Relaxed structures: CuO

The amount of N in CuO was varied, by putting it in place of one O atom in cells of 32, 16 and 8 atoms. In each cell the atoms and the lattice relaxed.

N substituting for O in CuO (P42/mmc), 6.25% N, relaxed in r2SCAN (VASP):
{"group": "I-42m", "cell": {"a": 8.19, "c": 10.257}, "sites": [["Cu", "8i", 0.1237, 0.1237, 0.8784], ["Cu", "8i", 0.1252, 0.1252, 0.3746], ["Cu", "16j", 0.1248, 0.3748, 0.6254], ["N", "2a", 0, 0, 0], ["O", "2b", 0, 0, 0.5], ["O", "4c", 0, 0.5, 0], ["O", "4d", 0, 0.5, 0.25], ["O", "4e", 0, 0, 0.2477], ["O", "8i", 0.249, 0.249, 0.7506], ["O", "8i", 0.2498, 0.2498, 0.5003]]}

N substituting for O in CuO (P42/mmc), 12.5% N, relaxed in r2SCAN (VASP):
{"group": "I-4m2", "cell": {"a": 5.787, "c": 10.235}, "sites": [["Cu", "8i", 0, 0.2483, 0.1225], ["Cu", "8i", 0, 0.2494, 0.6254], ["N", "2a", 0, 0, 0], ["O", "2b", 0, 0, 0.5], ["O", "2c", 0, 0.5, 0.25], ["O", "2d", 0, 0.5, 0.75], ["O", "4e", 0, 0, 0.2483], ["O", "4f", 0, 0.5, 0.0001]]}

N substituting for O in CuO (P42/mmc), 25% N, relaxed in r2SCAN (VASP):
{"group": "I-42m", "cell": {"a": 4.088, "c": 10.192}, "sites": [["Cu", "8i", 0.2465, 0.2465, 0.8771], ["N", "2a", 0, 0, 0], ["O", "2b", 0, 0, 0.5], ["O", "4e", 0, 0, 0.25]]}

N substituting for O in CuO (P42/mmc), 25% N, relaxed in SCAN (VASP):
{"group": "I-42m", "cell": {"a": 4.08, "c": 10.161}, "sites": [["Cu", "8i", 0.2464, 0.2464, 0.8771], ["N", "2a", 0, 0, 0], ["O", "2b", 0, 0, 0.5], ["O", "4e", 0, 0, 0.25]]}
